Relaxed structures: LiBa2AgAs2

In LiBa2AgAs2, every As atom was replaced by P or Bi. Each began in the structure of LiBa2AgAs2, and the atoms and the lattice relaxed within its symmetry.

LiBa2AgAs2 (P-6m2), relaxed in LDA (GPAW):
{"group": "P-6m2", "cell": {"a": 4.53, "c": 8.706}, "sites": [["Ag", "1f", "2/3", "1/3", 0.5], ["As", "1b", 0, 0, 0.5], ["As", "1e", "2/3", "1/3", 0], ["Ba", "2h", "1/3", "2/3", 0.2493], ["Li", "1a", 0, 0, 0]]}

LiBa2AgAs2 (P-6m2), relaxed in OFR2 (VASP):
{"group": "P-6m2", "cell": {"a": 4.582, "c": 8.792}, "sites": [["Ag", "1f", "2/3", "1/3", 0.5], ["As", "1b", 0, 0, 0.5], ["As", "1e", "2/3", "1/3", 0], ["Ba", "2h", "1/3", "2/3", 0.2493], ["Li", "1a", 0, 0, 0]]}

LiBa2AgP2 (P-6m2), relaxed in PBEsol (VASP):
{"group": "P-6m2", "cell": {"a": 4.447, "c": 8.689}, "sites": [["Ag", "1f", "2/3", "1/3", 0.5], ["Ba", "2h", "1/3", "2/3", 0.2482], ["Li", "1a", 0, 0, 0], ["P", "1b", 0, 0, 0.5], ["P", "1e", "2/3", "1/3", 0]]}

LiBa2AgP2 (P-6m2), relaxed in LDA (GPAW):
{"group": "P-6m2", "cell": {"a": 4.409, "c": 8.648}, "sites": [["Ag", "1f", "2/3", "1/3", 0.5], ["Ba", "2h", "1/3", "2/3", 0.2482], ["Li", "1a", 0, 0, 0], ["P", "1b", 0, 0, 0.5], ["P", "1e", "2/3", "1/3", 0]]}

LiBa2AgP2 (P-6m2), relaxed in OFR2 (VASP):
{"group": "P-6m2", "cell": {"a": 4.465, "c": 8.7}, "sites": [["Ag", "1f", "2/3", "1/3", 0.5], ["Ba", "2h", "1/3", "2/3", 0.2484], ["Li", "1a", 0, 0, 0], ["P", "1b", 0, 0, 0.5], ["P", "1e", "2/3", "1/3", 0]]}

LiBa2AgBi2 (P-6m2), relaxed in PBEsol (VASP):
{"group": "P-6m2", "cell": {"a": 4.942, "c": 9.067}, "sites": [["Ag", "1f", "2/3", "1/3", 0.5], ["Ba", "2h", "1/3", "2/3", 0.2516], ["Bi", "1b", 0, 0, 0.5], ["Bi", "1e", "2/3", "1/3", 0], ["Li", "1a", 0, 0, 0]]}

LiBa2AgBi2 (P-6m2), relaxed in LDA (GPAW):
{"group": "P-6m2", "cell": {"a": 4.882, "c": 8.994}, "sites": [["Ag", "1f", "2/3", "1/3", 0.5], ["Ba", "2h", "1/3", "2/3", 0.2516], ["Bi", "1b", 0, 0, 0.5], ["Bi", "1e", "2/3", "1/3", 0], ["Li", "1a", 0, 0, 0]]}

LiBa2AgP2 (P-6m2), held on the lattice of LiBa2AgAs2, relaxed in r2SCAN (VASP):
{"group": "P-6m2", "cell": {"a": 4.624, "c": 8.927}, "sites": [["Ag", "1f", "2/3", "1/3", 0.5], ["Ba", "2h", "1/3", "2/3", 0.2493], ["Li", "1a", 0, 0, 0], ["P", "1b", 0, 0, 0.5], ["P", "1e", "2/3", "1/3", 0]]}

LiBa2AgP2 (P-6m2), held on the lattice of LiBa2AgAs2, relaxed in PBEsol (VASP):
{"group": "P-6m2", "cell": {"a": 4.575, "c": 8.762}, "sites": [["Ag", "1f", "2/3", "1/3", 0.5], ["Ba", "2h", "1/3", "2/3", 0.2493], ["Li", "1a", 0, 0, 0], ["P", "1b", 0, 0, 0.5], ["P", "1e", "2/3", "1/3", 0]]}

LiBa2AgP2 (P-6m2), held on the lattice of LiBa2AgAs2, relaxed in LDA (GPAW):
{"group": "P-6m2", "cell": {"a": 4.53, "c": 8.706}, "sites": [["Ag", "1f", "2/3", "1/3", 0.5], ["Ba", "2h", "1/3", "2/3", 0.2493], ["Li", "1a", 0, 0, 0], ["P", "1b", 0, 0, 0.5], ["P", "1e", "2/3", "1/3", 0]]}

LiBa2AgP2 (P-6m2), held on the lattice of LiBa2AgAs2, relaxed in OFR2 (VASP):
{"group": "P-6m2", "cell": {"a": 4.582, "c": 8.792}, "sites": [["Ag", "1f", "2/3", "1/3", 0.5], ["Ba", "2h", "1/3", "2/3", 0.2493], ["Li", "1a", 0, 0, 0], ["P", "1b", 0, 0, 0.5], ["P", "1e", "2/3", "1/3", 0]]}
